Relaxed structures: LiSrCuF6

A uniaxial stress strained LiSrCuF6 along [1-100]. Positive strain is tensile. The atoms and the rest of the lattice relaxed, so that the only stress is the imposed one.

LiSrCuF6 (P312), spin-polarized, relaxed in r2SCAN+D4 (our DFT code):
{"group": "P312", "cell": {"a": 5.098, "c": 5.196}, "sites": [["Cu", "1e", "2/3", "1/3", 0], ["F", "6l", 0.3497, 0.045, 0.7922], ["Li", "1a", 0, 0, 0], ["Sr", "1d", "1/3", "2/3", 0.5]]}

LiSrCuF6 (P312), spin-polarized, relaxed in mBEEF (VASP):
{"group": "P312", "cell": {"a": 5.145, "c": 5.214}, "sites": [["Cu", "1e", "2/3", "1/3", 0], ["F", "6l", 0.3488, 0.0462, 0.7928], ["Li", "1a", 0, 0, 0], ["Sr", "1d", "1/3", "2/3", 0.5]]}

LiSrCuF6 (P312), spin-polarized, relaxed in LDA (SIESTA):
{"group": "P312", "cell": {"a": 5.005, "c": 5.097}, "sites": [["Cu", "1e", "2/3", "1/3", 0], ["F", "6l", 0.3411, 0.044, 0.7871], ["Li", "1a", 0, 0, 0], ["Sr", "1d", "1/3", "2/3", 0.5]]}

LiSrCuF6 (P312), +0.75% uniaxial strain along [1-100], spin-polarized, relaxed in HSE06 (our DFT code):
{"group": "C2", "cell": {"a": 5.135, "b": 8.985, "c": 5.191, "beta": 90.24}, "sites": [["Cu", "2a", 0, 0.3333, 0], ["F", "4c", 0.1308, 0.1777, 0.7936], ["F", "4c", 0.1678, 0.4768, 0.7941], ["F", "4c", 0.1984, 0.8456, 0.7933], ["Li", "2a", 0, 0.0003, 0], ["Sr", "2b", 0, 0.6661, 0.5]]}

LiSrCuF6 (P312), +0.75% uniaxial strain along [1-100], spin-polarized, relaxed in PBEsol (our DFT code):
{"group": "C2", "cell": {"a": 5.114, "b": 8.95, "c": 5.166, "beta": 90.23}, "sites": [["Cu", "2a", 0, 0.3332, 0], ["F", "4c", 0.1305, 0.1756, 0.7904], ["F", "4c", 0.1707, 0.4778, 0.7909], ["F", "4c", 0.1951, 0.8468, 0.7904], ["Li", "2a", 0, 0.0004, 0], ["Sr", "2b", 0, 0.6662, 0.5]]}

LiSrCuF6 (P312), +0.75% uniaxial strain along [1-100], spin-polarized, relaxed in r2SCAN (our DFT code):
{"group": "C2", "cell": {"a": 5.097, "b": 8.921, "c": 5.196, "beta": 90.25}, "sites": [["Cu", "2a", 0, 0.3332, 0], ["F", "4c", 0.1292, 0.1759, 0.7923], ["F", "4c", 0.1708, 0.4771, 0.7929], ["F", "4c", 0.1959, 0.8472, 0.7924], ["Li", "2a", 0, 0.0004, 0], ["Sr", "2b", 0, 0.6661, 0.5]]}

LiSrCuF6 (P312), +0.75% uniaxial strain along [1-100], spin-polarized, relaxed in r2SCAN+D4 (our DFT code):
{"group": "C2", "cell": {"a": 5.083, "b": 8.897, "c": 5.184, "beta": 90.26}, "sites": [["Cu", "2a", 0, 0.3332, 0], ["F", "4c", 0.1288, 0.1755, 0.7918], ["F", "4c", 0.1715, 0.4771, 0.7924], ["F", "4c", 0.1955, 0.8476, 0.792], ["Li", "2a", 0, 0.0004, 0], ["Sr", "2b", 0, 0.6661, 0.5]]}

LiSrCuF6 (P312), +1.5% uniaxial strain along [1-100], spin-polarized, relaxed in HSE06 (our DFT code):
{"group": "C2", "cell": {"a": 5.121, "b": 9.052, "c": 5.18, "beta": 90.48}, "sites": [["Cu", "2a", 0, 0.3332, 0], ["F", "4c", 0.1301, 0.1784, 0.7934], ["F", "4c", 0.1669, 0.4764, 0.7945], ["F", "4c", 0.197, 0.8456, 0.7928], ["Li", "2a", 0, 0.0006, 0], ["Sr", "2b", 0, 0.6655, 0.5]]}

LiSrCuF6 (P312), +1.5% uniaxial strain along [1-100], spin-polarized, relaxed in PBEsol (our DFT code):
{"group": "C2", "cell": {"a": 5.1, "b": 9.017, "c": 5.154, "beta": 90.46}, "sites": [["Cu", "2a", 0, 0.3331, 0], ["F", "4c", 0.1295, 0.1762, 0.7901], ["F", "4c", 0.1696, 0.4774, 0.7911], ["F", "4c", 0.1935, 0.8467, 0.7901], ["Li", "2a", 0, 0.0007, 0], ["Sr", "2b", 0, 0.6657, 0.5]]}

LiSrCuF6 (P312), +1.5% uniaxial strain along [1-100], spin-polarized, relaxed in r2SCAN (our DFT code):
{"group": "C2", "cell": {"a": 5.081, "b": 8.987, "c": 5.185, "beta": 90.51}, "sites": [["Cu", "2a", 0, 0.3331, 0], ["F", "4c", 0.1282, 0.1765, 0.7919], ["F", "4c", 0.1696, 0.4766, 0.793], ["F", "4c", 0.1941, 0.8472, 0.7922], ["Li", "2a", 0, 0.0008, 0], ["Sr", "2b", 0, 0.6656, 0.5]]}

LiSrCuF6 (P312), +1.5% uniaxial strain along [1-100], spin-polarized, relaxed in r2SCAN+D4 (our DFT code):
{"group": "C2", "cell": {"a": 5.067, "b": 8.963, "c": 5.172, "beta": 90.52}, "sites": [["Cu", "2a", 0, 0.3331, 0], ["F", "4c", 0.1277, 0.1761, 0.7914], ["F", "4c", 0.1702, 0.4766, 0.7925], ["F", "4c", 0.1937, 0.8475, 0.7917], ["Li", "2a", 0, 0.0008, 0], ["Sr", "2b", 0, 0.6656, 0.5]]}

LiSrCuF6 (P312), +2.25% uniaxial strain along [1-100], spin-polarized, relaxed in HSE06 (our DFT code):
{"group": "C2", "cell": {"a": 5.108, "b": 9.119, "c": 5.168, "beta": 90.72}, "sites": [["Cu", "2a", 0, 0.3331, 0], ["F", "4c", 0.1294, 0.1791, 0.7932], ["F", "4c", 0.1661, 0.476, 0.7947], ["F", "4c", 0.1956, 0.8455, 0.7922], ["Li", "2a", 0, 0.0008, 0], ["Sr", "2b", 0, 0.6649, 0.5]]}

LiSrCuF6 (P312), +2.25% uniaxial strain along [1-100], spin-polarized, relaxed in PBEsol (our DFT code):
{"group": "C2", "cell": {"a": 5.086, "b": 9.083, "c": 5.142, "beta": 90.69}, "sites": [["Cu", "2a", 0, 0.3331, 0], ["F", "4c", 0.1286, 0.1768, 0.7898], ["F", "4c", 0.1685, 0.4771, 0.7913], ["F", "4c", 0.1918, 0.8466, 0.7897], ["Li", "2a", 0, 0.0009, 0], ["Sr", "2b", 0, 0.6652, 0.5]]}

LiSrCuF6 (P312), +2.25% uniaxial strain along [1-100], spin-polarized, relaxed in r2SCAN (our DFT code):
{"group": "C2", "cell": {"a": 5.066, "b": 9.053, "c": 5.173, "beta": 90.77}, "sites": [["Cu", "2a", 0, 0.333, 0], ["F", "4c", 0.1271, 0.1771, 0.7915], ["F", "4c", 0.1683, 0.4762, 0.7932], ["F", "4c", 0.1924, 0.8471, 0.7919], ["Li", "2a", 0, 0.0011, 0], ["Sr", "2b", 0, 0.6651, 0.5]]}

LiSrCuF6 (P312), +2.25% uniaxial strain along [1-100], spin-polarized, relaxed in r2SCAN+D4 (our DFT code):
{"group": "C2", "cell": {"a": 5.052, "b": 9.03, "c": 5.16, "beta": 90.78}, "sites": [["Cu", "2a", 0, 0.333, 0], ["F", "4c", 0.1266, 0.1767, 0.791], ["F", "4c", 0.1689, 0.4762, 0.7927], ["F", "4c", 0.1918, 0.8475, 0.7915], ["Li", "2a", 0, 0.0011, 0], ["Sr", "2b", 0, 0.6651, 0.5]]}

LiSrCuF6 (P312), +2.25% uniaxial strain along [1-100], spin-polarized, relaxed in mBEEF (VASP):
{"group": "C2", "cell": {"a": 5.103, "b": 9.109, "c": 5.179, "beta": 90.79}, "sites": [["Cu", "2a", 0, 0.3329, 0], ["F", "4c", 0.1259, 0.1764, 0.7919], ["F", "4c", 0.1712, 0.4759, 0.794], ["F", "4c", 0.193, 0.8485, 0.7911], ["Li", "2a", 0, 0.0007, 0], ["Sr", "2b", 0, 0.6649, 0.5]]}

LiSrCuF6 (P312), +2.25% uniaxial strain along [1-100], spin-polarized, relaxed in LDA (SIESTA):
{"group": "C2", "cell": {"a": 4.94, "b": 8.864, "c": 5.067, "beta": 90.86}, "sites": [["Cu", "2a", 0, 0.3325, 0], ["F", "4c", 0.1199, 0.172, 0.7841], ["F", "4c", 0.1746, 0.4768, 0.7873], ["F", "4c", 0.1841, 0.8509, 0.7887], ["Li", "2a", 0, 0.0023, 0], ["Sr", "2b", 0, 0.6658, 0.5]]}

LiSrCuF6 (P312), +2.25% uniaxial strain along [1-100], other dimensions held, spin-polarized, relaxed in HSE06 (our DFT code):
{"group": "C2", "cell": {"a": 5.149, "b": 9.119, "c": 5.203, "beta": 90.0}, "sites": [["Cu", "2a", 0, 0.3334, 0], ["F", "4c", 0.1314, 0.1793, 0.7944], ["F", "4c", 0.1664, 0.4764, 0.7949], ["F", "4c", 0.199, 0.8446, 0.7941], ["Li", "2a", 0, 0.0004, 0], ["Sr", "2b", 0, 0.6657, 0.5]]}

LiSrCuF6 (P312), +2.25% uniaxial strain along [1-100], other dimensions held, spin-polarized, relaxed in PBEsol (our DFT code):
{"group": "C2", "cell": {"a": 5.129, "b": 9.083, "c": 5.179, "beta": 90.0}, "sites": [["Cu", "2a", 0, 0.3333, 0], ["F", "4c", 0.1308, 0.177, 0.7911], ["F", "4c", 0.1688, 0.4776, 0.7917], ["F", "4c", 0.1953, 0.8455, 0.7915], ["Li", "2a", 0, 0.0005, 0], ["Sr", "2b", 0, 0.6659, 0.5]]}

LiSrCuF6 (P312), +2.25% uniaxial strain along [1-100], other dimensions held, spin-polarized, relaxed in r2SCAN (our DFT code):
{"group": "C2", "cell": {"a": 5.112, "b": 9.053, "c": 5.208, "beta": 90.0}, "sites": [["Cu", "2a", 0, 0.3333, 0], ["F", "4c", 0.1296, 0.1773, 0.793], ["F", "4c", 0.169, 0.4768, 0.7935], ["F", "4c", 0.1962, 0.846, 0.7935], ["Li", "2a", 0, 0.0006, 0], ["Sr", "2b", 0, 0.6658, 0.5]]}

LiSrCuF6 (P312), +2.25% uniaxial strain along [1-100], other dimensions held, spin-polarized, relaxed in r2SCAN+D4 (our DFT code):
{"group": "C2", "cell": {"a": 5.098, "b": 9.03, "c": 5.196, "beta": 90.0}, "sites": [["Cu", "2a", 0, 0.3333, 0], ["F", "4c", 0.1291, 0.1769, 0.7925], ["F", "4c", 0.1696, 0.4768, 0.7931], ["F", "4c", 0.1958, 0.8464, 0.7931], ["Li", "2a", 0, 0.0007, 0], ["Sr", "2b", 0, 0.6658, 0.5]]}
